Relaxed structures: MnCoNi6

A uniaxial stress strained MnCoNi6 along [001]. Positive strain is tensile. The atoms and the rest of the lattice relaxed, so that the only stress is the imposed one.

MnCoNi6 (P4/mmm), -0.5% uniaxial strain along [001], spin-polarized, relaxed in PBE:
{"group": "P4/mmm", "cell": {"a": 3.551, "c": 7.079}, "sites": [["Co", "1a", 0, 0, 0], ["Mn", "1b", 0, 0, 0.5], ["Ni", "1c", 0.5, 0.5, 0], ["Ni", "1d", 0.5, 0.5, 0.5], ["Ni", "4i", 0, 0.5, 0.2442]]}

MnCoNi6 (P4/mmm), -1% uniaxial strain along [001], spin-polarized, relaxed in PBE:
{"group": "P4/mmm", "cell": {"a": 3.558, "c": 7.043}, "sites": [["Co", "1a", 0, 0, 0], ["Mn", "1b", 0, 0, 0.5], ["Ni", "1c", 0.5, 0.5, 0], ["Ni", "1d", 0.5, 0.5, 0.5], ["Ni", "4i", 0, 0.5, 0.2442]]}

MnCoNi6 (P4/mmm), -1.5% uniaxial strain along [001], spin-polarized, relaxed in PBE:
{"group": "P4/mmm", "cell": {"a": 3.564, "c": 7.008}, "sites": [["Co", "1a", 0, 0, 0], ["Mn", "1b", 0, 0, 0.5], ["Ni", "1c", 0.5, 0.5, 0], ["Ni", "1d", 0.5, 0.5, 0.5], ["Ni", "4i", 0, 0.5, 0.2442]]}

MnCoNi6 (P4/mmm), -1.5% uniaxial strain along [001], other dimensions held, spin-polarized, relaxed in PBE:
{"group": "P4/mmm", "cell": {"a": 3.545, "c": 7.008}, "sites": [["Co", "1a", 0, 0, 0], ["Mn", "1b", 0, 0, 0.5], ["Ni", "1c", 0.5, 0.5, 0], ["Ni", "1d", 0.5, 0.5, 0.5], ["Ni", "4i", 0, 0.5, 0.2444]]}
